Relaxed structures: TaSn3S8

In TaSn3S8, every S atom was replaced by Se or Te. Each began in the structure of TaSn3S8, and the atoms and the lattice relaxed within its symmetry.

TaSn3Se8 (P-3m1), relaxed in r2SCAN+D3(BJ) (VASP):
{"group": "P-3m1", "cell": {"a": 3.745, "c": 24.936}, "sites": [["Se", "2d", "1/3", "2/3", 0.061], ["Se", "2d", "1/3", "2/3", 0.3103], ["Se", "2d", "1/3", "2/3", 0.5642], ["Se", "2d", "1/3", "2/3", 0.8182], ["Sn", "1b", 0, 0, 0.5], ["Sn", "2c", 0, 0, 0.2461], ["Ta", "1a", 0, 0, 0]]}

TaSn3Se8 (P-3m1), relaxed in rev-vdW-DF2 (Quantum ESPRESSO):
{"group": "P-3m1", "cell": {"a": 3.766, "c": 24.74}, "sites": [["Se", "2d", "1/3", "2/3", 0.0619], ["Se", "2d", "1/3", "2/3", 0.3119], ["Se", "2d", "1/3", "2/3", 0.5659], ["Se", "2d", "1/3", "2/3", 0.82], ["Sn", "1b", 0, 0, 0.5], ["Sn", "2c", 0, 0, 0.2461], ["Ta", "1a", 0, 0, 0]]}

TaSn3Te8 (P-3m1), unstable to distortion according to a learned potential, relaxed in rev-vdW-DF2 (Quantum ESPRESSO):
{"group": "P-3m1", "cell": {"a": 4.034, "c": 25.742}, "sites": [["Sn", "1b", 0, 0, 0.5], ["Sn", "2c", 0, 0, 0.2528], ["Ta", "1a", 0, 0, 0], ["Te", "2d", "1/3", "2/3", 0.0647], ["Te", "2d", "1/3", "2/3", 0.3269], ["Te", "2d", "1/3", "2/3", 0.5743], ["Te", "2d", "1/3", "2/3", 0.818]]}

TaSn3Se8 (P-3m1), held on the lattice of TaSn3S8, relaxed in r2SCAN+D3(BJ) (VASP):
{"group": "P-3m1", "cell": {"a": 3.587, "c": 23.736}, "sites": [["Se", "2d", "1/3", "2/3", 0.0662], ["Se", "2d", "1/3", "2/3", 0.3156], ["Se", "2d", "1/3", "2/3", 0.5688], ["Se", "2d", "1/3", "2/3", 0.822], ["Sn", "1b", 0, 0, 0.5], ["Sn", "2c", 0, 0, 0.2468], ["Ta", "1a", 0, 0, 0]]}

TaSn3Se8 (P-3m1), held on the lattice of TaSn3S8, relaxed in rev-vdW-DF2 (Quantum ESPRESSO):
{"group": "P-3m1", "cell": {"a": 3.606, "c": 23.558}, "sites": [["Se", "2d", "1/3", "2/3", 0.0672], ["Se", "2d", "1/3", "2/3", 0.3175], ["Se", "2d", "1/3", "2/3", 0.5706], ["Se", "2d", "1/3", "2/3", 0.8236], ["Sn", "1b", 0, 0, 0.5], ["Sn", "2c", 0, 0, 0.247], ["Ta", "1a", 0, 0, 0]]}
